Crystal record: Mo3Mn3Ir3Si2Ge (Imm2)

This crystal was derived from MoMnIrSi (F-43m) by replacing 33.3% of the Si by Ge in an ordered pattern.

The geometry is from r2SCAN (500 eV cutoff) under symmetry constraints. Values from PBEsol and the machine-learned potential MACE-MPA-0 follow a separate relaxation.

Computing times, on virtual CPUs of a shared AMD EPYC server
Method | k-points | One run
r2SCAN | 7×7×7 | 3.1 min on 2 CPUs
PBEsol | 7×7×7 | 3.3 min on 1 CPU
r2SCAN+rVV10 | 7×7×7 | 92 s on 2 CPUs
MACE-MPA-0 | n/a | under 1 s on 1 CPU
PBEsol+DMFT (w2dynamics) | 8×8×8 | not given
One run is the wall time to compute the 12-atom cell from scratch, at fixed geometry with those k-points, plus any analysis of its bands, orbitals and charges, which differs between methods. DMFT's k-points and times are for primitive cells, which can have fewer atoms, and one run covers its bands and all the iterations of its loop.

r2SCAN tends to overstate a metal's moments. The formation energy's elemental references include antiferromagnetic fcc Mn. Bulk Mo3Mn3Ir3Si2Ge was computed with parallel spins. At its relaxed geometry under PBEsol, one antiparallel start ends within 15 meV per magnetic atom, so the true order is left open. That test may not hold for r2SCAN, which finds much larger moments.

The crystal is orthorhombic (Imm2). Its primitive cell in extended XYZ format, in Å:
12
Lattice="3.0077 3.0077 0 0 0 6.0221 6.016 -3.0083 -3.0111" pbc="T T T"
Ge 1.504 1.504 1.504
Si 4.513 1.503 4.518
Si 4.511 -1.503 1.507
Mn 1.504 1.504 4.525
Mn 4.506 1.51 1.501
Mn 4.518 -1.51 -1.511
Mo 0 0 6
Mo 3.02 -0.013 3.023
Mo 6.003 0.012 0.012
Ir 0 0 3.056
Ir 3.032 -0.024 -0.022
Ir 5.992 0.024 2.989

Property | Method and value
Formation energy (eV/atom) | PBEsol gives −0.327, MACE-MPA-0 gives −0.329
Spin moment per atom (μB) | PBEsol gives 0.54
Volume per atom (Å³) | PBEsol gives 13.27, MACE-MPA-0 gives 13.69
Bulk modulus (GPa) | PBEsol gives 260, MACE-MPA-0 gives 245

The hybrid HSE06 in a DFT program has no result, as its electronic state failed the program's own checks. The hybrid HSE03 in a DFT program has no result, as its electronic state failed the program's own checks. Dynamical mean-field theory (PBEsol+DMFT in w2dynamics; U = 6 eV and J = 0.76 eV on Mn d; U = 3.2 eV and J = 0.53 eV on Mo d) describes the paramagnet at 600 K. Such results depend on U and J. The paramagnet is a bad metal, in which d electrons of Mn scatter too strongly to form quasiparticles, so it has no mass enhancement. It has unscreened d moments of up to 2.7 μB.

At 0 K, r2SCAN finds no imaginary vibration at the zone centre.